Relaxed structures: Ga2AlBAs4

In Ga2AlBAs4, every As atom was replaced by N, P or Sb. Each began in the structure of Ga2AlBAs4, and the atoms and the lattice relaxed within its symmetry.

Ga2AlBAs4 (P-42m), relaxed in HSE06 (our DFT code):
{"group": "P-42m", "cell": {"a": 5.472, "c": 5.434}, "sites": [["Al", "1d", 0.5, 0.5, 0], ["As", "4n", 0.2283, 0.2283, 0.227], ["B", "1a", 0, 0, 0], ["Ga", "2f", 0, 0.5, 0.5]]}

Ga2AlBAs4 (P-42m), relaxed in LDA (our DFT code):
{"group": "P-42m", "cell": {"a": 5.415, "c": 5.358}, "sites": [["Al", "1d", 0.5, 0.5, 0], ["As", "4n", 0.2279, 0.2279, 0.2273], ["B", "1a", 0, 0, 0], ["Ga", "2f", 0, 0.5, 0.5]]}

Ga2AlBN4 (P-42m), relaxed in LDA (our DFT code):
{"group": "P-42m", "cell": {"a": 4.217, "c": 4.199}, "sites": [["Al", "1d", 0.5, 0.5, 0], ["B", "1a", 0, 0, 0], ["Ga", "2f", 0, 0.5, 0.5], ["N", "4n", 0.2258, 0.2258, 0.216]]}

Ga2AlBP4 (P-42m), relaxed in HSE06 (our DFT code):
{"group": "P-42m", "cell": {"a": 5.253, "c": 5.205}, "sites": [["Al", "1d", 0.5, 0.5, 0], ["B", "1a", 0, 0, 0], ["Ga", "2f", 0, 0.5, 0.5], ["P", "4n", 0.2267, 0.2267, 0.2255]]}

Ga2AlBP4 (P-42m), relaxed in r2SCAN (our DFT code):
{"group": "P-42m", "cell": {"a": 5.254, "c": 5.202}, "sites": [["Al", "1d", 0.5, 0.5, 0], ["B", "1a", 0, 0, 0], ["Ga", "2f", 0, 0.5, 0.5], ["P", "4n", 0.2274, 0.2274, 0.2266]]}

Ga2AlBP4 (P-42m), relaxed in LDA (our DFT code):
{"group": "P-42m", "cell": {"a": 5.203, "c": 5.134}, "sites": [["Al", "1d", 0.5, 0.5, 0], ["B", "1a", 0, 0, 0], ["Ga", "2f", 0, 0.5, 0.5], ["P", "4n", 0.2261, 0.2261, 0.2259]]}

Ga2AlBSb4 (P-42m), relaxed in HSE06 (our DFT code):
{"group": "P-42m", "cell": {"a": 5.934, "c": 5.899}, "sites": [["Al", "1d", 0.5, 0.5, 0], ["B", "1a", 0, 0, 0], ["Ga", "2f", 0, 0.5, 0.5], ["Sb", "4n", 0.2294, 0.2294, 0.2297]]}

Ga2AlBP4 (P-42m), held on the lattice of Ga2AlBAs4, relaxed in HSE06 (our DFT code):
{"group": "P-42m", "cell": {"a": 5.472, "c": 5.433}, "sites": [["Al", "1d", 0.5, 0.5, 0], ["B", "1a", 0, 0, 0], ["Ga", "2f", 0, 0.5, 0.5], ["P", "4n", 0.2275, 0.2275, 0.2261]]}

Ga2AlBP4 (P-42m), held on the lattice of Ga2AlBAs4, relaxed in PBEsol (VASP):
{"group": "P-42m", "cell": {"a": 5.467, "c": 5.416}, "sites": [["Al", "1d", 0.5, 0.5, 0], ["B", "1a", 0, 0, 0], ["Ga", "2f", 0, 0.5, 0.5], ["P", "4n", 0.2267, 0.2267, 0.2258]]}

Ga2AlBP4 (P-42m), held on the lattice of Ga2AlBAs4, relaxed in r2SCAN (our DFT code):
{"group": "P-42m", "cell": {"a": 5.47, "c": 5.43}, "sites": [["Al", "1d", 0.5, 0.5, 0], ["B", "1a", 0, 0, 0], ["Ga", "2f", 0, 0.5, 0.5], ["P", "4n", 0.2283, 0.2283, 0.2271]]}

Ga2AlBP4 (P-42m), held on the lattice of Ga2AlBAs4, relaxed in LDA (our DFT code):
{"group": "P-42m", "cell": {"a": 5.415, "c": 5.358}, "sites": [["Al", "1d", 0.5, 0.5, 0], ["B", "1a", 0, 0, 0], ["Ga", "2f", 0, 0.5, 0.5], ["P", "4n", 0.2268, 0.2268, 0.2262]]}
